Ca12Bi2PSb3O3 (Fmm2)

Ca12Bi2PSb3O3 was built from Ca4AsSbO (I4mm; itself made from Ca4As2O by substitution) by replacing As by Bi, then replacing 33.3% of the Bi by P in an ordered pattern.

We optimised the atoms and lattice with plane-wave PBEsol in Quantum ESPRESSO, keeping the symmetry. We then ran the hybrid HSE06 (VASP) on the result.

Computing times, on virtual CPUs of a shared server
Method | k-points | One run
PBEsol (Quantum ESPRESSO) | 3×3×3 | 5.4 min on 16 CPUs
r2SCAN (VASP) | 3×3×3 | not given
HSE06 (VASP) | 2×2×2 | not given
One run is the wall time to compute the 21-atom cell from scratch, at fixed geometry with those k-points, plus any analysis of its bands, orbitals and charges, which differs between methods.

Spin-orbit coupling is left out of the properties listed below, though the crystal holds Bi. The formation energy's elemental references include orthorhombic P.

{"space_group": "Fmm2 (No. 42)", "abc_angstrom": [6.536, 19.56, 16.105], "angles": [90, 90, 90], "sites": [["O", "4a", 0, 0, 0.4828], ["O", "8c", 0, 0.3342, 0.4998], ["Ca", "8c", 0, 0.3397, 0.3355], ["Ca", "4a", 0, 0, 0.338], ["Ca", "4a", 0, 0, 0.6899], ["Ca", "8c", 0, 0.1668, 0.1613], ["Ca", "16e", 0.2516, 0.081, 0.4983], ["Ca", "8b", 0.25, 0.25, 0.4993], ["P", "4a", 0, 0, 0.8714], ["Bi", "8c", 0, 0.168, 0.3568], ["Sb", "8c", 0, 0.3358, 0.1389], ["Sb", "4a", 0, 0, 0.1415]]}

Property | Method and value
Band gap (eV) | PBEsol gives 0.85, HSE06 gives 1.57
Formation energy (eV/atom) | PBEsol gives −1.651
Volume per atom (Å³) | PBEsol gives 24.51

In PBEsol the gap is indirect; the valence edge is mainly Bi p and Sb p; the conduction edge is mainly Ca d.

At 0 K, the machine-learned potential SevenNet-0+D3(BJ) finds no imaginary vibration in a supercell of 42 atoms. Its PBEsol energy of mixing from Ca4BiSbO and Ca4PSbO in the I4mm structure is +6 meV/atom.